Relaxed structures: MoC

Biaxial strain was applied to MoC in the (10-10) plane. Positive strain is tensile. The atoms and the rest of the lattice relaxed, so that the only stress is the imposed one.

MoC (P-6m2), +1% biaxial strain in the (10-10) plane, relaxed in r2SCAN (our DFT code):
{"group": "Amm2", "cell": {"a": 2.846, "b": 2.94, "c": 5.012}, "sites": [["C", "2b", 0.5, 0, 0.3339], ["Mo", "2a", 0, 0, 0.9994]]}

MoC (P-6m2), +1% biaxial strain in the (10-10) plane, relaxed in PBEsol (our DFT code):
{"group": "Amm2", "cell": {"a": 2.834, "b": 2.92, "c": 4.976}, "sites": [["C", "2b", 0.5, 0, 0.666], ["Mo", "2a", 0, 0, 0.0007]]}

MoC (P-6m2), +1% biaxial strain in the (10-10) plane, relaxed in MS2 (VASP):
{"group": "Amm2", "cell": {"a": 2.849, "b": 2.934, "c": 5.001}, "sites": [["C", "2b", 0.5, 0, 0.666], ["Mo", "2a", 0, 0, 0.0006]]}

MoC (P-6m2), +1% biaxial strain in the (10-10) plane, relaxed in HSE06 (our DFT code):
{"group": "Amm2", "cell": {"a": 2.831, "b": 2.917, "c": 4.968}, "sites": [["C", "2b", 0.5, 0, 0.6661], ["Mo", "2a", 0, 0, 0.0006]]}

MoC (P-6m2), +1% biaxial strain in the (10-10) plane, relaxed in LDA (CP2K):
{"group": "Amm2", "cell": {"a": 2.824, "b": 2.909, "c": 4.957}, "sites": [["C", "2b", 0.5, 0, 0.666], ["Mo", "2a", 0, 0, 0.0006]]}

MoC (P-6m2), +2% biaxial strain in the (10-10) plane, relaxed in r2SCAN (our DFT code):
{"group": "Amm2", "cell": {"a": 2.874, "b": 2.969, "c": 4.983}, "sites": [["C", "2b", 0.5, 0, 0.6657], ["Mo", "2a", 0, 0, 0.001]]}

MoC (P-6m2), +2% biaxial strain in the (10-10) plane, relaxed in PBEsol (our DFT code):
{"group": "Amm2", "cell": {"a": 2.862, "b": 2.949, "c": 4.946}, "sites": [["C", "2b", 0.5, 0, 0.6655], ["Mo", "2a", 0, 0, 0.0012]]}

MoC (P-6m2), +2% biaxial strain in the (10-10) plane, relaxed in MS2 (VASP):
{"group": "Amm2", "cell": {"a": 2.877, "b": 2.963, "c": 4.972}, "sites": [["C", "2b", 0.5, 0, 0.6655], ["Mo", "2a", 0, 0, 0.0012]]}

MoC (P-6m2), +2% biaxial strain in the (10-10) plane, relaxed in HSE06 (our DFT code):
{"group": "Amm2", "cell": {"a": 2.859, "b": 2.946, "c": 4.941}, "sites": [["C", "2b", 0.5, 0, 0.3343], ["Mo", "2a", 0, 0, 0.999]]}

MoC (P-6m2), +2% biaxial strain in the (10-10) plane, relaxed in LDA (CP2K):
{"group": "Amm2", "cell": {"a": 2.852, "b": 2.938, "c": 4.926}, "sites": [["C", "2b", 0.5, 0, 0.6655], ["Mo", "2a", 0, 0, 0.0012]]}

MoC (P-6m2), +3% biaxial strain in the (10-10) plane, relaxed in r2SCAN (our DFT code):
{"group": "Amm2", "cell": {"a": 2.902, "b": 2.998, "c": 4.955}, "sites": [["C", "2b", 0.5, 0, 0.6654], ["Mo", "2a", 0, 0, 0.0012]]}

MoC (P-6m2), +3% biaxial strain in the (10-10) plane, relaxed in PBEsol (our DFT code):
{"group": "Amm2", "cell": {"a": 2.89, "b": 2.978, "c": 4.918}, "sites": [["C", "2b", 0.5, 0, 0.6651], ["Mo", "2a", 0, 0, 0.0016]]}

MoC (P-6m2), +3% biaxial strain in the (10-10) plane, relaxed in MS2 (VASP):
{"group": "Amm2", "cell": {"a": 2.905, "b": 2.992, "c": 4.943}, "sites": [["C", "2b", 0.5, 0, 0.6651], ["Mo", "2a", 0, 0, 0.0015]]}

MoC (P-6m2), +3% biaxial strain in the (10-10) plane, relaxed in HSE06 (our DFT code):
{"group": "Amm2", "cell": {"a": 2.887, "b": 2.975, "c": 4.917}, "sites": [["C", "2b", 0.5, 0, 0.6654], ["Mo", "2a", 0, 0, 0.0013]]}

MoC (P-6m2), +3% biaxial strain in the (10-10) plane, relaxed in LDA (CP2K):
{"group": "Amm2", "cell": {"a": 2.88, "b": 2.967, "c": 4.897}, "sites": [["C", "2b", 0.5, 0, 0.6651], ["Mo", "2a", 0, 0, 0.0016]]}

MoC (P-6m2), +3% biaxial strain in the (10-10) plane, other dimensions held, relaxed in r2SCAN (our DFT code):
{"group": "Amm2", "cell": {"a": 2.902, "b": 2.998, "c": 5.042}, "sites": [["C", "2b", 0.5, 0, 0.6659], ["Mo", "2a", 0, 0, 0.0007]]}

MoC (P-6m2), +3% biaxial strain in the (10-10) plane, other dimensions held, relaxed in PBEsol (our DFT code):
{"group": "Amm2", "cell": {"a": 2.89, "b": 2.978, "c": 5.008}, "sites": [["C", "2b", 0.5, 0, 0.6657], ["Mo", "2a", 0, 0, 0.0009]]}

MoC (P-6m2), +3% biaxial strain in the (10-10) plane, other dimensions held, relaxed in MS2 (VASP):
{"group": "Amm2", "cell": {"a": 2.905, "b": 2.992, "c": 5.032}, "sites": [["C", "2b", 0.5, 0, 0.6658], ["Mo", "2a", 0, 0, 0.0009]]}

MoC (P-6m2), +3% biaxial strain in the (10-10) plane, other dimensions held, relaxed in HSE06 (our DFT code):
{"group": "Amm2", "cell": {"a": 2.887, "b": 2.975, "c": 5.002}, "sites": [["C", "2b", 0.5, 0, 0.6659], ["Mo", "2a", 0, 0, 0.0007]]}

MoC (P-6m2), +3% biaxial strain in the (10-10) plane, other dimensions held, relaxed in LDA (CP2K):
{"group": "Amm2", "cell": {"a": 2.88, "b": 2.967, "c": 4.989}, "sites": [["C", "2b", 0.5, 0, 0.6658], ["Mo", "2a", 0, 0, 0.0009]]}
